Computed properties of HfV2C2 (C2)

HfV2C2 was modelled from TiV2C2 (Immm) by replacing Ti by Hf, then rearranging the Hf and V atoms into a pattern of space group C2.

We optimised the atoms and lattice with plane-wave r2SCAN in VASP, keeping the symmetry. We then ran RPA@r2SCAN (VASP) on the result. For comparison we relaxed it with PBEsol (GPAW).

Computing times, on virtual CPUs of a shared Intel Xeon server
Method | k-points | One run
r2SCAN (VASP) | 7×7×7 | not given
r2SCAN (GPAW) | 7×7×7 | 4.5 min on 8 CPUs
PBEsol (GPAW) | 7×7×7 | 2.5 min on 6 CPUs
v2-sregTM (VASP) | 7×7×7 | not given
RPA@r2SCAN (VASP) | n/a | not given
One run is the wall time to compute the 10-atom cell from scratch, at fixed geometry with those k-points, plus any analysis of its bands, orbitals and charges, which differs between methods. The RPA's time for a cell covers about twenty starts of its program, on the primitive cell and several k-meshes, which count as one run.

The formation energy's elemental references include diamond-cubic C. The RPA's numerical error is about 5 meV per atom in a crystal with a clear gap and 15 in one without, or at times three times that, so it doesn't resolve smaller differences. The density of states is a broadened average over interpolated bands, and can be 20% or more from the value at the Fermi level itself.

{"space_group": "C2 (No. 5)", "abc_angstrom": [5.161, 9.364, 5.21], "angles": [90, 107.46, 90], "sites": [["C", "4c", 0.2539, 0.1637, 0.2538], ["C", "4c", 0.2287, 0.3321, 0.7531], ["Hf", "2a", 0, 0.9982, 0], ["V", "2b", 0, 0.5011, 0.5], ["Hf", "2b", 0, 0.8291, 0.5], ["V", "2a", 0, 0.3014, 0], ["V", "2a", 0, 0.6898, 0], ["V", "2b", 0, 0.1889, 0.5]]}

Formation energy (eV/atom): r2SCAN gives −0.644, PBEsol gives −0.539, RPA@r2SCAN gives −0.548
Volume per atom (Å³): r2SCAN gives 12.01, PBEsol gives 11.85
Density of states within 0.4 eV of E_F (states/eV per atom): r2SCAN gives 0.53, PBEsol gives 0.55

It has no band gap in r2SCAN, and the states at the Fermi level are mainly V d.

At 0 K, the machine-learned potential PET-OMAD-S finds no imaginary vibration in a supercell of 80 atoms. In r2SCAN another ordering, of space group C2/m, lies 157 meV/atom lower. In RPA@r2SCAN (VASP), at the r2SCAN geometry, another ordering, of space group C2/m, lies 126 meV/atom lower. Between two structures, the frozen 4f shell of Hf can add up to 5 meV per atom for each 1% by which their volumes differ.